Relaxed structures: Mg2Cd2ZnS5

In Mg2Cd2ZnS5, every S atom was replaced by Se or Te. Each began in the structure of Mg2Cd2ZnS5, and the atoms and the lattice relaxed within its symmetry.

Mg2Cd2ZnS5 (Imm2), relaxed in r2SCAN (VASP):
{"group": "Imm2", "cell": {"a": 4.016, "b": 4.017, "c": 28.551}, "sites": [["Cd", "2b", 0, 0.5, 0.5981], ["Cd", "2b", 0, 0.5, 0.804], ["Mg", "2b", 0, 0.5, 0.201], ["Mg", "2b", 0, 0.5, 0.9951], ["S", "2a", 0, 0, 0.0436], ["S", "2a", 0, 0, 0.2496], ["S", "2a", 0, 0, 0.4462], ["S", "2a", 0, 0, 0.6524], ["S", "2a", 0, 0, 0.8581], ["Zn", "2b", 0, 0.5, 0.4019]]}

Mg2Cd2ZnS5 (Imm2), relaxed in PBEsol (VASP):
{"group": "Imm2", "cell": {"a": 3.999, "b": 4.002, "c": 28.356}, "sites": [["Cd", "2a", 0, 0, 0.5981], ["Cd", "2a", 0, 0, 0.8041], ["Mg", "2a", 0, 0, 0.2011], ["Mg", "2a", 0, 0, 0.9951], ["S", "2b", 0, 0.5, 0.0442], ["S", "2b", 0, 0.5, 0.2502], ["S", "2b", 0, 0.5, 0.4456], ["S", "2b", 0, 0.5, 0.6519], ["S", "2b", 0, 0.5, 0.8579], ["Zn", "2a", 0, 0, 0.4017]]}

Mg2Cd2ZnS5 (Imm2), relaxed in vdW-DF-cx (Quantum ESPRESSO):
{"group": "Imm2", "cell": {"a": 4.01, "b": 4.014, "c": 28.462}, "sites": [["Cd", "2a", 0, 0, 0.598], ["Cd", "2a", 0, 0, 0.8043], ["Mg", "2a", 0, 0, 0.2012], ["Mg", "2a", 0, 0, 0.995], ["S", "2b", 0, 0.5, 0.0439], ["S", "2b", 0, 0.5, 0.2502], ["S", "2b", 0, 0.5, 0.4456], ["S", "2b", 0, 0.5, 0.652], ["S", "2b", 0, 0.5, 0.858], ["Zn", "2a", 0, 0, 0.4017]]}

Mg2Cd2ZnTe5 (Imm2), relaxed in PBEsol (VASP):
{"group": "Imm2", "cell": {"a": 4.512, "b": 4.519, "c": 31.97}, "sites": [["Cd", "2a", 0, 0, 0.5986], ["Cd", "2a", 0, 0, 0.804], ["Mg", "2a", 0, 0, 0.2013], ["Mg", "2a", 0, 0, 0.996], ["Te", "2b", 0, 0.5, 0.0465], ["Te", "2b", 0, 0.5, 0.2518], ["Te", "2b", 0, 0.5, 0.4449], ["Te", "2b", 0, 0.5, 0.6506], ["Te", "2b", 0, 0.5, 0.8559], ["Zn", "2a", 0, 0, 0.4004]]}

Mg2Cd2ZnTe5 (Imm2), relaxed in vdW-DF-cx (Quantum ESPRESSO):
{"group": "Imm2", "cell": {"a": 4.528, "b": 4.536, "c": 32.081}, "sites": [["Cd", "2b", 0, 0.5, 0.5986], ["Cd", "2b", 0, 0.5, 0.804], ["Mg", "2b", 0, 0.5, 0.2013], ["Mg", "2b", 0, 0.5, 0.9959], ["Te", "2a", 0, 0, 0.0462], ["Te", "2a", 0, 0, 0.2517], ["Te", "2a", 0, 0, 0.445], ["Te", "2a", 0, 0, 0.6508], ["Te", "2a", 0, 0, 0.856], ["Zn", "2b", 0, 0.5, 0.4004]]}

Mg2Cd2ZnSe5 (Imm2), held on the lattice of Mg2Cd2ZnS5, relaxed in r2SCAN (VASP):
{"group": "Imm2", "cell": {"a": 4.016, "b": 4.017, "c": 28.55}, "sites": [["Cd", "2a", 0, 0, 0.5982], ["Cd", "2a", 0, 0, 0.8036], ["Mg", "2a", 0, 0, 0.2009], ["Mg", "2a", 0, 0, 0.9955], ["Se", "2b", 0, 0.5, 0.0438], ["Se", "2b", 0, 0.5, 0.2493], ["Se", "2b", 0, 0.5, 0.4466], ["Se", "2b", 0, 0.5, 0.6524], ["Se", "2b", 0, 0.5, 0.8578], ["Zn", "2a", 0, 0, 0.402]]}

Mg2Cd2ZnSe5 (Imm2), held on the lattice of Mg2Cd2ZnS5, relaxed in PBEsol (VASP):
{"group": "Imm2", "cell": {"a": 3.999, "b": 4.002, "c": 28.356}, "sites": [["Cd", "2b", 0, 0.5, 0.5982], ["Cd", "2b", 0, 0.5, 0.8037], ["Mg", "2b", 0, 0.5, 0.201], ["Mg", "2b", 0, 0.5, 0.9955], ["Se", "2a", 0, 0, 0.0442], ["Se", "2a", 0, 0, 0.2498], ["Se", "2a", 0, 0, 0.4461], ["Se", "2a", 0, 0, 0.6521], ["Se", "2a", 0, 0, 0.8576], ["Zn", "2b", 0, 0.5, 0.4018]]}
